Relaxed structures: Mn2Fe3

Films of Mn2Fe3 with (100) faces were cut to different thicknesses. Each has the bulk's composition, and bare surfaces. Indices refer to the conventional cell of the ordered crystal (C2/m). On the cubic axes of the simpler crystal in which Mn and Fe aren't told apart, (100) is of the type {211}. The in-plane lattice was held at the bulk's, and all atoms relaxed.

Mn2Fe3 (C2/m), spin-polarized, relaxed in PBEsol (VASP):
{"group": "C2/m", "cell": {"a": 11.547, "b": 3.906, "c": 2.395, "beta": 97.34}, "sites": [["Fe", "2b", 0, 0.5, 0], ["Fe", "4i", 0.0996, 0, 0.3962], ["Mn", "4i", 0.2027, 0.5, 0.7943]]}

The (100) surface of Mn2Fe3 (C2/m), 5.7 Å film, spin-polarized, relaxed in PBEsol (VASP):
5
Lattice="3.9059 0 0 0 2.3945 0 0 0 17.645" pbc="T T F"
Mn 0 2.308 6.601
Fe 1.953 0.888 7.663
Fe 0 1.665 8.822
Fe 1.953 0.047 9.982
Mn 0 1.021 11.044

The (100) surface of Mn2Fe3 (C2/m), 11.5 Å film, spin-polarized, relaxed in PBEsol (VASP):
10
Lattice="3.9059 0 0 0 2.3945 0 0 0 23.3723" pbc="T T F"
Mn 0 2.329 6.58
Fe 1.953 0.891 7.668
Fe 0 1.639 8.858
Fe 1.953 0.067 9.968
Mn 0 0.877 11.149
Mn 1.953 1.722 12.223
Fe 0 0.138 13.404
Fe 1.953 0.96 14.515
Fe 0 1.708 15.704
Mn 1.953 0.27 16.792

The (100) surface of Mn2Fe3 (C2/m), 17.2 Å film, spin-polarized, relaxed in PBEsol (VASP):
15
Lattice="3.9059 0 0 0 2.3945 0 0 0 29.0997" pbc="T T F"
Mn 0 2.325 6.583
Fe 1.953 0.883 7.673
Fe 0 1.636 8.857
Fe 1.953 0.066 9.967
Mn 0 0.877 11.142
Mn 1.953 1.725 12.219
Fe 0 0.133 13.406
Fe 1.953 0.935 14.55
Fe 0 1.736 15.694
Mn 1.953 0.144 16.881
Mn 0 0.993 17.958
Fe 1.953 1.803 19.133
Fe 0 0.234 20.242
Fe 1.953 0.986 21.426
Mn 0 1.939 22.517
